Relaxed structures: CoSi2

One point defect at a time was put into CoSi2: Co vacancy; Si interstitial; N interstitial. The perfect cell has 24 atoms. Its lattice was held, and the atoms relaxed.

A neutral N interstitial in CoSi2 (Fm-3m), 24-atom cell, relaxed in PBE (VASP):
{"group": "Imm2", "cell": {"a": 7.578, "b": 10.717, "c": 7.578}, "sites": [["Co", "4c", 0.2441, 0, 0.744], ["Co", "4c", 0.2472, 0.5, 0.7497], ["Co", "4d", 0, 0.2517, 0.9945], ["Co", "4d", 0, 0.2573, 0.4983], ["N", "2a", 0, 0, 0.2735], ["Si", "4d", 0, 0.129, 0.7443], ["Si", "4d", 0, 0.1551, 0.2474], ["Si", "4d", 0, 0.3796, 0.7484], ["Si", "4d", 0, 0.3834, 0.2453], ["Si", "8e", 0.2492, 0.1247, 0.9943], ["Si", "8e", 0.2496, 0.3702, 0.0004]]}
